Crystal record: RbAgC2 (P42/mmc)

RbAgC2 was derived from RbCuC2 (P42/mmc) by replacing Cu by Ag.

VASP relaxed the cell in HSE06, with PBE PAW potentials (C, Rb_sv, Ag), a 520 eV cutoff, Gaussian smearing of 0.02 eV, 25% exact exchange screened at 0.2 1/Å, and energies, forces and stresses corrected to twice the k-points along each axis by r2SCAN's change. A copy was also relaxed with r2SCAN (VASP) and the machine-learned potential SevenNet-0.

Computing times, on virtual CPUs of a shared AMD EPYC server
Method | k-points | One run
HSE06 (VASP) | 3×3×2 | 3.6 min on 6 CPUs
r2SCAN (VASP) | 5×5×3 | 3.9 min on 1 CPU
r2SCAN+rVV10 (VASP) | 5×5×3 | 2.1 min on 16 CPUs
rMGGAC (VASP) | 5×5×3 | 8.6 min on 2 CPUs
DD-RSH-CAM (VASP) | 3×3×2 | 2.4 min on 8 CPUs
SevenNet-0 | n/a | under 1 s on 1 CPU
One run is the wall time to compute the 8-atom cell from scratch, at fixed geometry with those k-points, plus any analysis of its bands, orbitals and charges, which differs between methods. One run of DD-RSH-CAM (VASP) leaves out the run for its permittivity. Semilocal runs correct the energies, forces and stresses of HSE06 (VASP) for a coarse k-mesh, and a single run's time leaves them out.

The formation energy's elemental references include diamond-cubic C. The HSE06 k-mesh is coarse, which can put its gap about 0.1 eV off.

The crystal is tetragonal (P42/mmc). Its primitive cell in fractional coordinates:
a, b, c = 5.274, 5.274, 8.158 Å; α, β, γ = 90°, 90°, 90°
C 0.1173 0.5 0.5
C 0.8827 0.5 0.5
C 0.5 0.1173 0
C 0.5 0.8827 0
Ag 0.5 0.5 0
Ag 0.5 0.5 0.5
Rb 0 0 0.25
Rb 0 0 0.75

Property | Method and value
Band gap (eV) | HSE06 gives 3.80, r2SCAN gives 2.83
Formation energy (eV/atom) | HSE06 gives 0.347, r2SCAN gives 0.272, SevenNet-0 gives 0.300
Volume per atom (Å³) | HSE06 gives 28.36, r2SCAN gives 26.93, SevenNet-0 gives 27.81
Bulk modulus (GPa) | HSE06 gives 25, r2SCAN gives 26, SevenNet-0 gives 26

In HSE06 the gap is direct. The hybrid DD-RSH-CAM in the program VASP disagrees on the band gap, giving 5.23 eV. PBEsol+D3 in the program GPAW disagrees on the formation energy, giving 0.510 eV/atom. Local-orbital LDA in the program SIESTA has no result, as it relaxes the crystal to another structure.

At 0 K, PBEsol in the program VASP finds no imaginary vibration at the zone centre, though SevenNet-0 finds a vibration that is very soft or unstable. In HSE06 it is unstable against its elements.